Relaxed structures: Co2MnGa

In Co2MnGa, every Co atom was replaced by Ni or Pt. Each began in the structure of Co2MnGa, and the atoms and the lattice relaxed within its symmetry.

Pt2MnGa (Fm-3m), held on the lattice of Co2MnGa, spin-polarized, relaxed in PBEsol (GPAW):
{"group": "Fm-3m", "cell": {"a": 5.656}, "sites": [["Ga", "4a", 0, 0, 0], ["Mn", "4b", 0, 0, 0.5], ["Pt", "8c", 0.25, 0.25, 0.25]]}
